Crystal record: V3Mo5 (P4/mmm)

The starting structure is a calculated one from the Alexandria database (agm003290416).

Method
The geometry is from r2SCAN (our DFT code, 500 eV cutoff) under symmetry constraints. Values from PBEsol (our DFT code), the machine-learned potential PET-MAD-S 1.6 and the hybrid HSE06 (our DFT code) follow a separate relaxation.

Computing times, on virtual CPUs of a shared Intel Xeon server
Method | k-points | One run
r2SCAN (our DFT code) | 12×12×3 | 69 s on 2 CPUs
r2SCAN (VASP) | 12×12×3 | not given
PBEsol (our DFT code) | 12×12×3 | 1.9 min on 1 CPU
mBEEF (VASP) | 12×12×3 | not given
LAK (VASP) | 12×12×3 | not given
HSE06 (our DFT code) | 11×11×3 | 79 s on 6 CPUs
PET-MAD-S 1.6 | n/a | under 1 s on 1 CPU
One run is the wall time to compute the 8-atom cell from scratch, at fixed geometry with those k-points, plus any analysis of its bands, orbitals and charges, which differs between methods.

HSE06 tends to make a metal's bands too wide and its moments too large, so a GGA is often nearer to measurement. The density of states is a broadened average over interpolated bands, and can be 20% or more from the value at the Fermi level itself.

Structure
The crystal is tetragonal (P4/mmm). Its primitive cell in POSCAR format:
V3Mo5
1.0
3.0846 0 0
0 3.0846 0
0 0 12.3172
V Mo
3 5
Direct
0 0 0
0.5 0.5 0.3772
0.5 0.5 0.6228
0 0 0.5
0 0 0.2514
0 0 0.7486
0.5 0.5 0.1248
0.5 0.5 0.8752

Stability
At 0 K, PBEsol finds no imaginary vibration at the zone centre.

Properties
Formation energy (eV/atom): r2SCAN gives −0.133, PBEsol gives −0.128, PET-MAD-S 1.6 gives −0.139, HSE06 gives −0.146
Bulk modulus (GPa): PBEsol gives 254, PET-MAD-S 1.6 gives 184, HSE06 gives 262
Density of states within 0.4 eV of E_F (states/eV per atom): r2SCAN gives 0.60, PBEsol gives 0.62, HSE06 gives 0.48
Shear modulus (GPa): PBEsol gives 104, PET-MAD-S 1.6 gives 82